Relaxed structures: Ca3MgO4

One point defect at a time was put into Ca3MgO4: O vacancy (next to 2 Ca and 4 Mg); Ca vacancy (site 2 of 2); Mg-on-Ca antisite (site 2 of 2). The perfect cell has 32 atoms. Its lattice was held, and the atoms relaxed.

A neutral O vacancy (next to 2 Ca and 4 Mg) in Ca3MgO4 (P4/mmm), 32-atom cell, relaxed in r2SCAN (VASP):
{"group": "I4/mmm", "cell": {"a": 6.664, "c": 18.618}, "sites": [["Ca", "4e", 0, 0, 0.1175], ["Ca", "4e", 0, 0, 0.3778], ["Ca", "8f", 0.25, 0.25, 0.25], ["Ca", "8g", 0, 0.5, 0.1198], ["Mg", "8h", 0.2409, 0.2409, 0.5], ["O", "2b", 0, 0, 0.5], ["O", "4c", 0, 0.5, 0], ["O", "4d", 0, 0.5, 0.25], ["O", "4e", 0, 0, 0.2486], ["O", "16m", 0.2489, 0.2489, 0.383]]}

A neutral O vacancy (next to 2 Ca and 4 Mg) in Ca3MgO4 (P4/mmm), 32-atom cell, relaxed in PBEsol (VASP):
{"group": "I4/mmm", "cell": {"a": 6.626, "c": 18.538}, "sites": [["Ca", "4e", 0, 0, 0.1184], ["Ca", "4e", 0, 0, 0.3777], ["Ca", "8f", 0.25, 0.25, 0.25], ["Ca", "8g", 0, 0.5, 0.12], ["Mg", "8h", 0.2416, 0.2416, 0.5], ["O", "2b", 0, 0, 0.5], ["O", "4c", 0, 0.5, 0], ["O", "4d", 0, 0.5, 0.25], ["O", "4e", 0, 0, 0.2487], ["O", "16m", 0.2492, 0.2492, 0.3822]]}

A neutral Ca vacancy (site 2 of 2) in Ca3MgO4 (P4/mmm), 32-atom cell, spin-polarized, relaxed in r2SCAN (VASP):
{"group": "I4mm", "cell": {"a": 6.664, "c": 18.618}, "sites": [["Ca", "2a", 0, 0, 0.3819], ["Ca", "2a", 0, 0, 0.6211], ["Ca", "2a", 0, 0, 0.8762], ["Ca", "4b", 0, 0.5, 0.1187], ["Ca", "4b", 0, 0.5, 0.3797], ["Ca", "8c", 0.2438, 0.2438, 0.2459], ["Mg", "8c", 0.2484, 0.2484, 0.5016], ["O", "2a", 0, 0, 0.0019], ["O", "2a", 0, 0, 0.2597], ["O", "2a", 0, 0, 0.5014], ["O", "2a", 0, 0, 0.7508], ["O", "4b", 0, 0.5, 0.2485], ["O", "4b", 0, 0.5, 0.4999], ["O", "8c", 0.2393, 0.2393, 0.6142], ["O", "8c", 0.2476, 0.2476, 0.8866]]}

A neutral Ca vacancy (site 2 of 2) in Ca3MgO4 (P4/mmm), 32-atom cell, spin-polarized, relaxed in PBEsol (VASP):
{"group": "I4mm", "cell": {"a": 6.626, "c": 18.538}, "sites": [["Ca", "2a", 0, 0, 0.3827], ["Ca", "2a", 0, 0, 0.6203], ["Ca", "2a", 0, 0, 0.8767], ["Ca", "4b", 0, 0.5, 0.1192], ["Ca", "4b", 0, 0.5, 0.3795], ["Ca", "8c", 0.2445, 0.2445, 0.2459], ["Mg", "8c", 0.2419, 0.2419, 0.0024], ["O", "2a", 0, 0, 0.2602], ["O", "2a", 0, 0, 0.5012], ["O", "2a", 0, 0, 0.7502], ["O", "2a", 0, 0, 0.9992], ["O", "4b", 0, 0.5, 0.2488], ["O", "4b", 0, 0.5, 0.4999], ["O", "8c", 0.2394, 0.2394, 0.6156], ["O", "8c", 0.2482, 0.2482, 0.8848]]}

A neutral Mg-on-Ca antisite (site 2 of 2) in Ca3MgO4 (P4/mmm), 32-atom cell, relaxed in r2SCAN (VASP):
{"group": "I4mm", "cell": {"a": 6.664, "c": 18.618}, "sites": [["Ca", "2a", 0, 0, 0.3816], ["Ca", "2a", 0, 0, 0.6197], ["Ca", "2a", 0, 0, 0.8809], ["Ca", "4b", 0, 0.5, 0.12], ["Ca", "4b", 0, 0.5, 0.3802], ["Ca", "8c", 0.2478, 0.2478, 0.2482], ["Mg", "2a", 0, 0, 0.1163], ["Mg", "8c", 0.2462, 0.2462, 0.0014], ["O", "2a", 0, 0, 0.0054], ["O", "2a", 0, 0, 0.2435], ["O", "2a", 0, 0, 0.5014], ["O", "2a", 0, 0, 0.7484], ["O", "4b", 0, 0.5, 0.0004], ["O", "4b", 0, 0.5, 0.2501], ["O", "8c", 0.2409, 0.2409, 0.1163], ["O", "8c", 0.2496, 0.2496, 0.8845]]}

A neutral Mg-on-Ca antisite (site 2 of 2) in Ca3MgO4 (P4/mmm), 32-atom cell, relaxed in PBEsol (VASP):
{"group": "I4mm", "cell": {"a": 6.626, "c": 18.538}, "sites": [["Ca", "2a", 0, 0, 0.3813], ["Ca", "2a", 0, 0, 0.62], ["Ca", "2a", 0, 0, 0.8806], ["Ca", "4b", 0, 0.5, 0.1202], ["Ca", "4b", 0, 0.5, 0.38], ["Ca", "8c", 0.248, 0.248, 0.2482], ["Mg", "2a", 0, 0, 0.1174], ["Mg", "8c", 0.2465, 0.2465, 0.0014], ["O", "2a", 0, 0, 0.0052], ["O", "2a", 0, 0, 0.2435], ["O", "2a", 0, 0, 0.5012], ["O", "2a", 0, 0, 0.7485], ["O", "4b", 0, 0.5, 0.0003], ["O", "4b", 0, 0.5, 0.2501], ["O", "8c", 0.2418, 0.2418, 0.117], ["O", "8c", 0.2497, 0.2497, 0.8837]]}
